Relaxed structures: YCuO2

In YCuO2, a fraction x of the Y atoms was replaced by In. Every composition used one cell of 12 atoms with 3 of these sites, and the atoms and the lattice relaxed.

Y2InCu3O6 (C2/m), relaxed in r2SCAN:
{"group": "C2/m", "cell": {"a": 6.001, "b": 10.391, "c": 6.042, "beta": 109.39}, "sites": [["Cu", "2d", 0, 0.5, 0.5], ["Cu", "4h", 0, 0.1599, 0.5], ["In", "2a", 0, 0, 0], ["O", "4i", 0.1156, 0.5, 0.818], ["O", "8j", 0.1009, 0.1614, 0.8182], ["Y", "4g", 0, 0.3332, 0]]}

Y2InCu3O6 (C2/m), relaxed in r2SCAN+D3(BJ)-ATM:
{"group": "C2/m", "cell": {"a": 5.982, "b": 10.358, "c": 6.035, "beta": 109.34}, "sites": [["Cu", "2d", 0, 0.5, 0.5], ["Cu", "4h", 0, 0.1598, 0.5], ["In", "2a", 0, 0, 0], ["O", "4i", 0.1157, 0.5, 0.8178], ["O", "8j", 0.1008, 0.1613, 0.8179], ["Y", "4g", 0, 0.3332, 0]]}

YIn2Cu3O6 (C2/m), relaxed in r2SCAN:
{"group": "C2/m", "cell": {"a": 5.859, "b": 10.146, "c": 6.072, "beta": 108.81}, "sites": [["Cu", "2d", 0, 0.5, 0.5], ["Cu", "4h", 0, 0.1752, 0.5], ["In", "4g", 0, 0.3334, 0], ["O", "4i", 0.0943, 0.5, 0.8167], ["O", "8j", 0.1108, 0.1725, 0.8167], ["Y", "2a", 0, 0, 0]]}
